Orthorhombic Mo2VReTe8 from first principles

The starting structure is that of MoTe2 (P6_3/mmc), with 1/4 of the Mo replaced by V and 1/4 of the Mo replaced by Re in one ordered arrangement.

How was it computed?
Structure relaxed by r2SCAN+rVV10 in our DFT code. Also run on that structure: MS-PBEl (VASP). Relaxed separately: rVV10 (our DFT code).

Computing times, on virtual CPUs of a shared Intel Xeon server
Method | k-points | One run
r2SCAN+rVV10 (our DFT code) | 8×2×5 | 2 min on 8 CPUs
r2SCAN+rVV10 (VASP) | 8×2×5 | not given
rVV10 (our DFT code) | 8×2×5 | 2.5 min on 8 CPUs
r2SCAN (our DFT code) | 8×2×5 | 6.3 min on 4 CPUs
MS-PBEl (VASP) | 8×2×5 | not given
HSE06 (VASP) | 5×1×3 | not given
One run is the wall time to compute the 12-atom cell from scratch, at fixed geometry with those k-points, plus any analysis of its bands, orbitals and charges, which differs between methods.

r2SCAN+rVV10 tends to overstate a metal's moments. MS-PBEl is a meta-GGA “made simple”, meant for molecules on metals. The density of states is a broadened average over interpolated bands, and can be 20% or more from the value at the Fermi level itself. Bulk Mo2VReTe8 was computed with parallel spins. At its relaxed geometry under rVV10, one antiparallel start ends within 15 meV per magnetic atom, so the true order is left open. That test may not hold for r2SCAN+rVV10, which finds much larger moments.

What does the calculation predict?
Method | Formation energy (eV/atom) | Density of states within 0.4 eV of E_F (states/eV per atom)
r2SCAN+rVV10 | −0.208 | 0.31
rVV10 | −0.081 | 0.52
MS-PBEl | n/a | 0.37

The hybrid HSE06 in our DFT code has no result, as its electronic state failed the program's own checks.

Where are the atoms?
The crystal is orthorhombic (Pmm2). Its primitive cell in JSON:
{"lattice_angstrom": [[3.5473, 0.0, 0.0], [0.0, 13.9808, 0.0], [0.0, 0.0, 6.202]], "species": ["V", "Mo", "Mo", "Te", "Te", "Te", "Te", "Te", "Te", "Te", "Te", "Re"], "fractional": [[0.5, 0.0, 0.1638], [0.0, 0.0, 0.6664], [0.0, 0.5, 0.3086], [0.0, 0.3812, 0.669], [0.5, 0.8731, 0.8326], [0.5, 0.1269, 0.8326], [0.0, 0.6188, 0.669], [0.5, 0.3664, 0.1696], [0.0, 0.8747, 0.3282], [0.0, 0.1253, 0.3282], [0.5, 0.6336, 0.1696], [0.5, 0.5, 0.8623]]}